Relaxed structures: K2Li3I5

One point defect at a time was put into K2Li3I5: Li vacancy (6-fold site); Li vacancy (4-fold site); K vacancy. The perfect cell has 30 atoms. Its lattice was held, and the atoms relaxed.

K2Li3I5 (C2/m), relaxed in r2SCAN:
{"group": "C2/m", "cell": {"a": 15.554, "b": 4.571, "c": 11.084, "beta": 117.61}, "sites": [["I", "2d", 0, 0.5, 0.5], ["I", "4i", 0.1063, 0.5, 0.933], ["I", "4i", 0.1602, 0, 0.2989], ["K", "4i", 0.1775, 0, 0.7434], ["Li", "2a", 0, 0, 0], ["Li", "4i", 0.065, 0.5, 0.306]]}

K2Li3I5 (C2/m), relaxed in PBEsol:
{"group": "C2/m", "cell": {"a": 15.355, "b": 4.511, "c": 10.892, "beta": 117.88}, "sites": [["I", "2d", 0, 0.5, 0.5], ["I", "4i", 0.1058, 0.5, 0.935], ["I", "4i", 0.162, 0, 0.2994], ["K", "4i", 0.1761, 0, 0.7436], ["Li", "2a", 0, 0, 0], ["Li", "4i", 0.0667, 0.5, 0.3066]]}

A neutral Li vacancy (6-fold site) in K2Li3I5 (C2/m), 30-atom cell, spin-polarized, relaxed in r2SCAN:
{"group": "C2/m", "cell": {"a": 15.554, "b": 13.714, "c": 11.084, "beta": 117.61}, "sites": [["I", "2d", 0, 0.5, 0.5], ["I", "4h", 0, 0.1682, 0.5], ["I", "4i", 0.1045, 0.5, 0.9315], ["I", "4i", 0.1728, 0, 0.3286], ["I", "8j", 0.1068, 0.1737, 0.933], ["I", "8j", 0.1617, 0.3328, 0.2995], ["K", "4i", 0.1757, 0, 0.745], ["K", "8j", 0.1785, 0.3356, 0.7422], ["Li", "4g", 0, 0.3314, 0], ["Li", "4i", 0.068, 0.5, 0.3092], ["Li", "8j", 0.0658, 0.1639, 0.3034]]}

A neutral Li vacancy (6-fold site) in K2Li3I5 (C2/m), 30-atom cell, spin-polarized, relaxed in PBEsol:
{"group": "C2/m", "cell": {"a": 15.355, "b": 13.533, "c": 10.892, "beta": 117.88}, "sites": [["I", "2d", 0, 0.5, 0.5], ["I", "4h", 0, 0.1682, 0.5], ["I", "4i", 0.1025, 0.5, 0.9324], ["I", "4i", 0.1793, 0, 0.3378], ["I", "8j", 0.1055, 0.1741, 0.9343], ["I", "8j", 0.1641, 0.3321, 0.2991], ["K", "4i", 0.1743, 0, 0.7465], ["K", "8j", 0.1767, 0.3357, 0.7439], ["Li", "4g", 0, 0.3323, 0], ["Li", "4i", 0.0721, 0.5, 0.3125], ["Li", "8j", 0.0683, 0.163, 0.3042]]}

A neutral Li vacancy (4-fold site) in K2Li3I5 (C2/m), 30-atom cell, relaxed in r2SCAN:
29
Lattice="7.7767 -6.857 -0.0456 7.7767 6.857 -0.0456 -5.0788 0 9.8524" pbc="T T T"
I 5.788 -4.529 0.635
I 5.788 4.529 0.635
I 5.813 0 0.684
K 11.534 0 2.416
K 3.718 -2.262 2.586
K 3.718 2.262 2.586
I 8.811 -2.272 2.915
I 0.953 0 2.918
I 8.811 2.272 2.915
Li 7.25 -4.54 2.974
Li 7.25 4.54 2.974
Li 7.274 0 3.073
I 5.238 -4.597 4.885
I 5.251 0 4.9
I 5.238 4.597 4.885
Li 3.202 -4.558 6.793
Li 3.202 4.558 6.793
I 1.684 -2.314 6.874
I 9.478 0 6.863
I 1.684 2.314 6.874
K 6.717 -2.275 7.245
K 6.717 2.275 7.245
K -0.948 0 7.305
I 4.679 -4.577 9.145
I 4.638 0 9.132
I 4.679 4.577 9.145
Li 2.709 -2.195 9.604
Li 2.709 2.195 9.604
Li -5.076 0 9.848

A neutral Li vacancy (4-fold site) in K2Li3I5 (C2/m), 30-atom cell, relaxed in PBEsol:
29
Lattice="7.6774 -6.7666 -0.0537 7.6774 6.7666 -0.0537 -5.0254 0 9.6631" pbc="T T T"
I 5.739 -4.455 0.593
I 5.739 4.455 0.593
I 5.76 0 0.664
K 11.413 0 2.314
K 3.687 -2.227 2.538
K 3.687 2.227 2.538
I 8.721 -2.236 2.811
I 8.721 2.236 2.811
Li 7.176 -4.473 2.917
I 0.952 0 2.854
Li 7.176 4.473 2.917
Li 7.193 0 3.034
I 5.158 -4.545 4.779
I 5.167 0 4.826
I 5.158 4.545 4.779
Li 3.121 -4.49 6.651
I 1.641 -2.259 6.722
I 9.32 0 6.709
I 1.641 2.259 6.722
Li 3.121 4.49 6.651
K 6.614 -2.263 7.099
K 6.614 2.263 7.099
K -0.967 0 7.174
I 4.532 0 8.92
I 4.59 -4.526 8.976
I 4.59 4.526 8.976
Li 2.658 -2.195 9.454
Li 10.329 0 9.544
Li 2.658 2.195 9.454

A neutral K vacancy in K2Li3I5 (C2/m), 30-atom cell, relaxed in r2SCAN:
29
Lattice="7.7767 -6.857 -0.0456 7.7767 6.857 -0.0456 -5.0788 0 9.8524" pbc="T T T"
Li 7.939 -2.286 -0.046
I 5.842 4.571 0.629
I 5.817 -4.58 0.661
I 5.817 0.009 0.661
K 11.523 -0.017 2.448
K 3.731 -2.286 2.499
K 3.746 2.303 2.493
I 8.811 -2.286 2.875
Li 7.273 -4.559 3.049
I 1.015 -0.002 2.996
Li 7.273 -0.013 3.049
I 8.792 2.288 2.95
Li 7.258 4.571 2.978
I 5.195 -4.586 4.839
I 5.195 0.014 4.839
I 5.249 4.571 4.894
Li 3.243 -4.541 6.781
Li 3.243 -0.031 6.781
I 9.495 0.034 6.794
I 1.718 2.251 6.84
Li 3.149 4.571 6.755
I 1.653 -2.286 6.928
K -1.044 0.103 7.304
K 6.733 2.183 7.258
I 4.679 4.571 9.106
I 4.606 -4.629 9.184
I 4.606 0.058 9.184
Li 10.419 -0.027 9.631
Li 2.643 2.313 9.676

A neutral K vacancy in K2Li3I5 (C2/m), 30-atom cell, relaxed in PBEsol:
29
Lattice="7.6774 -6.7666 -0.0537 7.6774 6.7666 -0.0537 -5.0254 0 9.6631" pbc="T T T"
Li 7.787 -2.256 -0.053
I 5.771 -4.503 0.627
I 5.771 -0.008 0.627
I 5.77 4.511 0.567
K 3.697 -2.256 2.438
K 11.409 -0.014 2.374
K 3.731 2.269 2.428
I 8.74 -2.256 2.806
I 1.021 0 2.914
I 8.698 2.255 2.86
Li 7.175 4.511 2.89
Li 7.204 -4.491 2.997
Li 7.204 -0.02 2.997
I 5.113 -4.52 4.735
I 5.113 0.009 4.735
I 5.18 4.511 4.792
Li 3.163 -4.485 6.648
Li 3.163 -0.026 6.648
Li 3.071 4.511 6.614
I 9.329 0.035 6.65
I 1.652 2.221 6.704
I 1.592 -2.256 6.787
K 6.61 2.157 7.111
K -1.067 0.099 7.165
I 4.591 4.511 8.933
I 4.525 -4.577 9.013
I 4.525 0.066 9.013
Li 10.301 -0.025 9.465
Li 2.623 2.28 9.518
